Crystal record: KPbBi (P63mc)

The starting structure is a calculated one from the Alexandria database (agm002217934).

Structure relaxed by r2SCAN in the program VASP. Also run on that structure: BEEF-vdW (VASP). Relaxed separately: PBEsol (Quantum ESPRESSO) and the machine-learned potential PET-OMAD-S.

Computing times, on virtual CPUs of a shared Intel Xeon server
Method | k-points | One run
r2SCAN (VASP) | 6×6×2 | not given
r2SCAN (GPAW) | 6×6×2 | 4.9 min on 2 CPUs
PBEsol (Quantum ESPRESSO) | 6×6×2 | not given
BEEF-vdW (VASP) | 6×6×2 | not given
HSE03 (VASP) | 4×4×1 | not given
HSE06 (VASP) | 4×4×1 | not given
PET-OMAD-S | n/a | under 1 s on 1 CPU
One run is the wall time to compute the 6-atom cell from scratch, at fixed geometry with those k-points, plus any analysis of its bands, orbitals and charges, which differs between methods.

Spin-orbit coupling is left out of the properties listed below, though the crystal holds Bi and Pb. BEEF-vdW is a GGA with nonlocal correlation for dispersion forces, fitted with surface chemistry in mind. BEEF-vdW typically makes a semiconductor's gap 0.9 eV too narrow.

data_KPbBi
_symmetry_space_group_name_H-M 'P63mc'
_symmetry_Int_Tables_number 186
_cell_length_a 4.687
_cell_length_b 4.687
_cell_length_c 12.651
_cell_angle_alpha 90
_cell_angle_beta 90
_cell_angle_gamma 120
loop_
_atom_site_label
_atom_site_fract_x
_atom_site_fract_y
_atom_site_fract_z
K1 0.3333 0.6667 0.0007
Pb1 0 0 0.2006
Bi1 0.3333 0.6667 0.3178

Property | Method and value
Band gap (eV) | r2SCAN gives 0.32, PBEsol gives 0.03, BEEF-vdW gives 0.15
Formation energy (eV/atom) | r2SCAN gives −0.369, PBEsol gives −0.223, PET-OMAD-S gives −0.241
Volume per atom (Å³) | r2SCAN gives 40.12, PBEsol gives 39.04, PET-OMAD-S gives 38.92
Bulk modulus (GPa) | PET-OMAD-S gives 18
Harmonic-mean electron mass (m_e) | r2SCAN gives 0.228

In r2SCAN the gap is indirect; the valence edge is mainly Bi p.

At 0 K, PET-OMAD-S finds no imaginary vibration in a supercell of 24 atoms.